Relaxed structures: Lu2Hf2O7

In Lu2Hf2O7, every Lu atom was replaced by Sc, Y or La. Each began in the structure of Lu2Hf2O7, and the atoms and the lattice relaxed within its symmetry.

Lu2Hf2O7 (Fd-3m), relaxed in AM05 (VASP):
{"group": "Fd-3m", "origin": 2, "cell": {"a": 10.323}, "sites": [["Hf", "16d", 0, 0, 0.5], ["Lu", "16c", 0, 0, 0], ["O", "8a", 0.125, 0.125, 0.125], ["O", "48f", 0.0906, 0.375, 0.875]]}

Lu2Hf2O7 (Fd-3m), relaxed in r2SCAN+D3(BJ) (our DFT code):
{"group": "Fd-3m", "origin": 2, "cell": {"a": 10.338}, "sites": [["Hf", "16d", 0, 0, 0.5], ["Lu", "16c", 0, 0, 0], ["O", "8a", 0.125, 0.125, 0.125], ["O", "48f", 0.0914, 0.375, 0.875]]}

Lu2Hf2O7 (Fd-3m), relaxed in SCAN+rVV10 (VASP):
{"group": "Fd-3m", "origin": 2, "cell": {"a": 10.296}, "sites": [["Hf", "16d", 0, 0, 0.5], ["Lu", "16c", 0, 0, 0], ["O", "8a", 0.125, 0.125, 0.125], ["O", "48f", 0.0906, 0.375, 0.875]]}

Sc2Hf2O7 (Fd-3m), unstable to distortion according to a learned potential, relaxed in AM05 (VASP):
{"group": "Fd-3m", "origin": 2, "cell": {"a": 10.127}, "sites": [["Hf", "16d", 0, 0, 0.5], ["O", "8a", 0.125, 0.125, 0.125], ["O", "48f", 0.0965, 0.375, 0.875], ["Sc", "16c", 0, 0, 0]]}

Sc2Hf2O7 (Fd-3m), unstable to distortion according to a learned potential, relaxed in r2SCAN+D3(BJ) (our DFT code):
{"group": "Fd-3m", "origin": 2, "cell": {"a": 10.144}, "sites": [["Hf", "16d", 0, 0, 0.5], ["O", "8a", 0.125, 0.125, 0.125], ["O", "48f", 0.0971, 0.375, 0.875], ["Sc", "16c", 0, 0, 0]]}

Sc2Hf2O7 (Fd-3m), unstable to distortion according to a learned potential, relaxed in SCAN+rVV10 (VASP):
{"group": "Fd-3m", "origin": 2, "cell": {"a": 10.117}, "sites": [["Hf", "16d", 0, 0, 0.5], ["O", "8a", 0.125, 0.125, 0.125], ["O", "48f", 0.0957, 0.375, 0.875], ["Sc", "16c", 0, 0, 0]]}

Y2Hf2O7 (Fd-3m), relaxed in r2SCAN (our DFT code):
{"group": "Fd-3m", "origin": 2, "cell": {"a": 10.457}, "sites": [["Hf", "16d", 0, 0, 0.5], ["O", "8a", 0.125, 0.125, 0.125], ["O", "48f", 0.0883, 0.375, 0.875], ["Y", "16c", 0, 0, 0]]}

Y2Hf2O7 (Fd-3m), relaxed in PBEsol (our DFT code):
{"group": "Fd-3m", "origin": 2, "cell": {"a": 10.406}, "sites": [["Hf", "16d", 0, 0, 0.5], ["O", "8a", 0.125, 0.125, 0.125], ["O", "48f", 0.0896, 0.375, 0.875], ["Y", "16c", 0, 0, 0]]}

Y2Hf2O7 (Fd-3m), relaxed in AM05 (VASP):
{"group": "Fd-3m", "origin": 2, "cell": {"a": 10.396}, "sites": [["Hf", "16d", 0, 0, 0.5], ["O", "8a", 0.125, 0.125, 0.125], ["O", "48f", 0.0885, 0.375, 0.875], ["Y", "16c", 0, 0, 0]]}

Y2Hf2O7 (Fd-3m), relaxed in r2SCAN+D3(BJ) (our DFT code):
{"group": "Fd-3m", "origin": 2, "cell": {"a": 10.431}, "sites": [["Hf", "16d", 0, 0, 0.5], ["O", "8a", 0.125, 0.125, 0.125], ["O", "48f", 0.0886, 0.375, 0.875], ["Y", "16c", 0, 0, 0]]}

Y2Hf2O7 (Fd-3m), relaxed in SCAN+rVV10 (VASP):
{"group": "Fd-3m", "origin": 2, "cell": {"a": 10.395}, "sites": [["Hf", "16d", 0, 0, 0.5], ["O", "8a", 0.125, 0.125, 0.125], ["O", "48f", 0.0876, 0.375, 0.875], ["Y", "16c", 0, 0, 0]]}

La2Hf2O7 (Fd-3m), relaxed in r2SCAN (our DFT code):
{"group": "Fd-3m", "origin": 2, "cell": {"a": 10.774}, "sites": [["Hf", "16d", 0, 0, 0.5], ["La", "16c", 0, 0, 0], ["O", "8a", 0.125, 0.125, 0.125], ["O", "48f", 0.0799, 0.375, 0.875]]}

La2Hf2O7 (Fd-3m), relaxed in PBEsol (our DFT code):
{"group": "Fd-3m", "origin": 2, "cell": {"a": 10.709}, "sites": [["Hf", "16d", 0, 0, 0.5], ["La", "16c", 0, 0, 0], ["O", "8a", 0.125, 0.125, 0.125], ["O", "48f", 0.0814, 0.375, 0.875]]}

La2Hf2O7 (Fd-3m), relaxed in AM05 (VASP):
{"group": "Fd-3m", "origin": 2, "cell": {"a": 10.696}, "sites": [["Hf", "16d", 0, 0, 0.5], ["La", "16c", 0, 0, 0], ["O", "8a", 0.125, 0.125, 0.125], ["O", "48f", 0.0805, 0.375, 0.875]]}

La2Hf2O7 (Fd-3m), relaxed in r2SCAN+D3(BJ) (our DFT code):
{"group": "Fd-3m", "origin": 2, "cell": {"a": 10.748}, "sites": [["Hf", "16d", 0, 0, 0.5], ["La", "16c", 0, 0, 0], ["O", "8a", 0.125, 0.125, 0.125], ["O", "48f", 0.0802, 0.375, 0.875]]}

La2Hf2O7 (Fd-3m), relaxed in SCAN+rVV10 (VASP):
{"group": "Fd-3m", "origin": 2, "cell": {"a": 10.699}, "sites": [["Hf", "16d", 0, 0, 0.5], ["La", "16c", 0, 0, 0], ["O", "8a", 0.125, 0.125, 0.125], ["O", "48f", 0.0795, 0.375, 0.875]]}

La2Hf2O7 (Fd-3m), held on the lattice of Lu2Hf2O7, relaxed in r2SCAN (our DFT code):
{"group": "Fd-3m", "origin": 2, "cell": {"a": 10.363}, "sites": [["Hf", "16d", 0, 0, 0.5], ["La", "16c", 0, 0, 0], ["O", "8a", 0.125, 0.125, 0.125], ["O", "48f", 0.0837, 0.375, 0.875]]}

La2Hf2O7 (Fd-3m), held on the lattice of Lu2Hf2O7, relaxed in PBEsol (our DFT code):
{"group": "Fd-3m", "origin": 2, "cell": {"a": 10.325}, "sites": [["Hf", "16d", 0, 0, 0.5], ["La", "16c", 0, 0, 0], ["O", "8a", 0.125, 0.125, 0.125], ["O", "48f", 0.0851, 0.375, 0.875]]}

La2Hf2O7 (Fd-3m), held on the lattice of Lu2Hf2O7, relaxed in AM05 (VASP):
{"group": "Fd-3m", "origin": 2, "cell": {"a": 10.323}, "sites": [["Hf", "16d", 0, 0, 0.5], ["La", "16c", 0, 0, 0], ["O", "8a", 0.125, 0.125, 0.125], ["O", "48f", 0.0842, 0.375, 0.875]]}

La2Hf2O7 (Fd-3m), held on the lattice of Lu2Hf2O7, relaxed in r2SCAN+D3(BJ) (our DFT code):
{"group": "Fd-3m", "origin": 2, "cell": {"a": 10.338}, "sites": [["Hf", "16d", 0, 0, 0.5], ["La", "16c", 0, 0, 0], ["O", "8a", 0.125, 0.125, 0.125], ["O", "48f", 0.0839, 0.375, 0.875]]}

La2Hf2O7 (Fd-3m), held on the lattice of Lu2Hf2O7, relaxed in SCAN+rVV10 (VASP):
{"group": "Fd-3m", "origin": 2, "cell": {"a": 10.296}, "sites": [["Hf", "16d", 0, 0, 0.5], ["La", "16c", 0, 0, 0], ["O", "8a", 0.125, 0.125, 0.125], ["O", "48f", 0.0832, 0.375, 0.875]]}
